Crystal record: MgHgSn2Sb4 (I-4)

MgHgSn2Sb4 was derived from ZnSnSb2 (I-42d) by making a 3 + 3 superlattice of Zn and Mg (001) planes, then replacing Zn by Hg.

How was it computed?
Structure relaxed by r2SCAN in our DFT code. Relaxed separately: the hybrid HISS (our DFT code), PBEsol (our DFT code) and the machine-learned potential PET-OMAD-S.

Computing times, on virtual CPUs of a shared AMD EPYC server
Method | k-points | One run
r2SCAN (our DFT code) | 5×5×5 | 3.1 min on 8 CPUs
r2SCAN (VASP) | 5×5×5 | not given
PBEsol (our DFT code) | 5×5×5 | 2.6 min on 4 CPUs
r2SCAN+rVV10 (our DFT code) | 5×5×5 | 59 s on 6 CPUs
HSE06 (our DFT code) | 5×5×5 | 4.4 min on 16 CPUs
HISS (our DFT code) | 3×3×3 | 1.7 min on 8 CPUs
PET-OMAD-S | n/a | under 1 s on 1 CPU
One run is the wall time to compute the 24-atom cell from scratch, at fixed geometry with those k-points, plus any analysis of its bands, orbitals and charges, which differs between methods. Semilocal runs correct the energies, forces and stresses of HISS (our DFT code) for a coarse k-mesh, and a single run's time leaves them out.

Spin-orbit coupling is left out of the properties listed below, though the crystal holds Hg and Sb. HISS is a doubly range-separated hybrid on PBE, with exact exchange only at middle range.

Where are the atoms?
Tetragonal, I-4 (No. 82), with a = 6.562 Å, c = 38.859 Å
Mg 4f (0, 1/2, 0.0827), 2b (0, 0, 1/2)
Hg 2d (1/2, 0, 1/4), 4e (0, 0, 0.1656)
Sn 4f (1/2, 0, 0.0835), 2c (0, 1/2, 1/4), 4e (0, 0, 0.3328), 2a (0, 0, 0)
Sb 8g (0.251, 0.250, 0.0416), 8g (0.247, 0.251, 0.3752), 8g (0.248, 0.245, 0.2083)

Mg has 4 Sb at 2.82 Å; Sn has 4 Sb at 2.83 to 2.84 Å; Hg has 4 Sb at 2.82 to 2.83 Å.

What does the calculation predict?
Band gap (eV): r2SCAN gives 0.00, HISS gives 0.51, PBEsol gives 0.00
Formation energy (eV/atom): r2SCAN gives −0.102, PBEsol gives −0.026, PET-OMAD-S gives −0.024
Volume per atom (Å³): r2SCAN gives 34.86, HISS gives 34.05, PBEsol gives 34.31, PET-OMAD-S gives 34.24
Bulk modulus (GPa): PET-OMAD-S gives 43
Harmonic-mean electron mass (m_e): HISS gives 0.035
Harmonic-mean hole mass (m_e): HISS gives 0.09

It has no band gap in r2SCAN.

What is known of its stability?
At 0 K, PET-OMAD-S finds no imaginary vibration at the zone centre.